Crystal record: TaHfInC (P-3m1)

This crystal was derived from TaNbInC (P-3m1) by replacing Nb by Hf.

How was it computed?
The geometry is from r2SCAN (our DFT code, 500 eV cutoff) under symmetry constraints. Values from PBEsol (our DFT code) follow a separate relaxation.

Computing times, on virtual CPUs of a shared AMD EPYC server
Method | k-points | One run
r2SCAN (our DFT code) | 13×13×3 | 65 s on 1 CPU
PBEsol (our DFT code) | 13×13×3 | 32 s on 1 CPU
MS-PBEl (VASP) | 13×13×3 | not given
SCAN (VASP) | 13×13×3 | not given
HSE06 (our DFT code) | 11×11×3 | 38 s on 8 CPUs
One run is the wall time to compute the 8-atom cell from scratch, at fixed geometry with those k-points, plus any analysis of its bands, orbitals and charges, which differs between methods.

The formation energy's elemental references include diamond-cubic C. The resistivity is only the part that phonons cause in a perfect, ordered crystal, by the Boltzmann equation with harmonic phonons and no thermal expansion. In tests, half of 74 compounds measured 1.1 to 2 times r2SCAN's value, or 1.2 to 2.1 times PBEsol's, in part from their defects. A quarter measured more, carbides often several times as much, and a few about a third less than was computed. Spin-orbit coupling is left out, and can matter with Hf or Ta: in tests with Ta, W, Re, Ir and Pt, leaving it out put the resistivity 4 to 36% low. The mean over directions is the inverse of the mean conductivity, and is near a polycrystal's value.

Where are the atoms?
{"space_group": "P-3m1 (No. 164)", "abc_angstrom": [3.233, 3.233, 14.574], "angles": [90, 90, 120], "sites": [["C", "1a", 0, 0, 0], ["C", "1b", 0, 0, 0.5], ["Hf", "2d", 0.3333, 0.6667, 0.4147], ["In", "2d", 0.6667, 0.3333, 0.2438], ["Ta", "2d", 0.3333, 0.6667, 0.08]]}

What is known of its stability?
At 0 K, r2SCAN finds no imaginary vibration in a supercell of 400 atoms.

What does the calculation predict?
Property | Method and value
Formation energy (eV/atom) | r2SCAN gives −0.662, PBEsol gives −0.617
Volume per atom (Å³) | r2SCAN gives 16.49, PBEsol gives 16.18
Resistivity from phonons at 300 K (mean over directions), in μΩ cm | r2SCAN gives 39.4, PBEsol gives 35.4
Bulk modulus (GPa) | PBEsol gives 164

It has no band gap in r2SCAN, and the states at the Fermi level are mainly Ta d and Hf d. It has none in HSE06 either.